Crystal record: In4Al4N5P3 (Pm)

This crystal was built from Ga4Al4N5P3 (Pm; itself made from AlN by substitution) by replacing Ga by In.

How was it computed?
VASP relaxed the cell in PBE, with PBE PAW potentials (N, Al, P, In_d), a 520 eV cutoff, Gaussian smearing of 0.1 eV. That geometry also served for LAK (VASP). A copy was also relaxed with the machine-learned potential PET-OMat-S.

Computing times, on virtual CPUs of a shared server
Method | k-points | One run
PBE (VASP) | 5×7×2 | 4 min on 2 CPUs
LAK (VASP) | 5×7×2 | 3.7 min on 6 CPUs
HSE06 (VASP) | 3×4×1 | 6.8 min on 8 CPUs
PET-OMat-S | n/a | under 1 s on 1 CPU
One run is the wall time to compute the 16-atom cell from scratch, at fixed geometry with those k-points, plus any analysis of its bands, orbitals and charges, which differs between methods.

The formation energy's elemental references include orthorhombic P.

Where are the atoms?
The crystal is monoclinic (Pm). Its primitive cell in extended XYZ format, in Å:
16
Lattice="-0.0422 0 -5.1207 0 -3.6268 0 -14.3458 0 -0.0434" pbc="T T T"
N -12.456 0 -3.997
N -8.998 0 -4.023
N -7.049 -1.813 -1.485
N -5.355 0 -4.087
N -3.734 -1.813 -1.133
Al -14.144 0 -4.864
Al -10.733 0 -4.858
Al -3.812 0 -0.143
Al -2.191 -1.813 -2.24
P -0.149 -1.813 -1.088
P -10.665 -1.813 -1.161
P -1.977 0 -3.72
In -12.591 -1.813 -2.725
In -8.789 -1.813 -2.782
In -7.164 0 -0.229
In -5.297 -1.813 -2.778

What is known of its stability?
At 0 K, PET-OMat-S finds no imaginary vibration in a supercell of 64 atoms.

What does the calculation predict?
Property | Method and value
Band gap (eV) | PBE gives 0.00, LAK gives 0.21
Formation energy (eV/atom) | PBE gives −0.353, PET-OMat-S gives −0.390
Volume per atom (Å³) | PBE gives 16.65, PET-OMat-S gives 16.65
Bulk modulus (GPa) | PET-OMat-S gives 105

It has no band gap in PBE.